Relaxed structures: Ba3TaTi2O9

A uniaxial stress strained Ba3TaTi2O9 along [110]. Positive strain is tensile. The atoms and the rest of the lattice relaxed, so that the only stress is the imposed one.

Ba3TaTi2O9 (P4/mmm), spin-polarized, relaxed in PBE (VASP):
{"group": "P4/mmm", "cell": {"a": 4.067, "c": 12.299}, "sites": [["Ba", "1d", 0.5, 0.5, 0.5], ["Ba", "2h", 0.5, 0.5, 0.1785], ["O", "1b", 0, 0, 0.5], ["O", "2f", 0, 0.5, 0], ["O", "2g", 0, 0, 0.1627], ["O", "4i", 0, 0.5, 0.3342], ["Ta", "1a", 0, 0, 0], ["Ti", "2g", 0, 0, 0.3398]]}

Ba3TaTi2O9 (P4/mmm), -1% uniaxial strain along [110], spin-polarized, relaxed in PBE (VASP):
{"group": "Cmmm", "cell": {"a": 5.694, "b": 5.764, "c": 12.337}, "sites": [["Ba", "2c", 0, 0.5, 0.5], ["Ba", "4l", 0, 0.5, 0.1786], ["O", "2d", 0, 0, 0.5], ["O", "4e", 0.25, 0.25, 0], ["O", "4k", 0, 0, 0.1624], ["O", "8m", 0.25, 0.25, 0.3343], ["Ta", "2a", 0, 0, 0], ["Ti", "4k", 0, 0, 0.34]]}

Ba3TaTi2O9 (P4/mmm), +1% uniaxial strain along [110], spin-polarized, relaxed in PBE (VASP):
{"group": "Cmmm", "cell": {"a": 5.739, "b": 5.809, "c": 12.261}, "sites": [["Ba", "2c", 0, 0.5, 0.5], ["Ba", "4l", 0, 0.5, 0.1785], ["O", "2d", 0, 0, 0.5], ["O", "4e", 0.25, 0.25, 0], ["O", "4k", 0, 0, 0.1629], ["O", "8m", 0.25, 0.25, 0.3342], ["Ta", "2a", 0, 0, 0], ["Ti", "4k", 0, 0, 0.3396]]}

Ba3TaTi2O9 (P4/mmm), +2% uniaxial strain along [110], spin-polarized, relaxed in PBE (VASP):
{"group": "Cmmm", "cell": {"a": 5.728, "b": 5.866, "c": 12.225}, "sites": [["Ba", "2c", 0, 0.5, 0.5], ["Ba", "4l", 0, 0.5, 0.1784], ["O", "2d", 0, 0, 0.5], ["O", "4e", 0.25, 0.25, 0], ["O", "4k", 0, 0, 0.1632], ["O", "8m", 0.25, 0.25, 0.3341], ["Ta", "2a", 0, 0, 0], ["Ti", "4k", 0, 0, 0.3394]]}

Ba3TaTi2O9 (P4/mmm), +2% uniaxial strain along [110], other dimensions held, spin-polarized, relaxed in PBE (VASP):
{"group": "Cmmm", "cell": {"a": 5.751, "b": 5.866, "c": 12.299}, "sites": [["Ba", "2c", 0, 0.5, 0.5], ["Ba", "4l", 0, 0.5, 0.1787], ["O", "2d", 0, 0, 0.5], ["O", "4e", 0.25, 0.25, 0], ["O", "4k", 0, 0, 0.1625], ["O", "8m", 0.25, 0.25, 0.3343], ["Ta", "2a", 0, 0, 0], ["Ti", "4k", 0, 0, 0.3399]]}
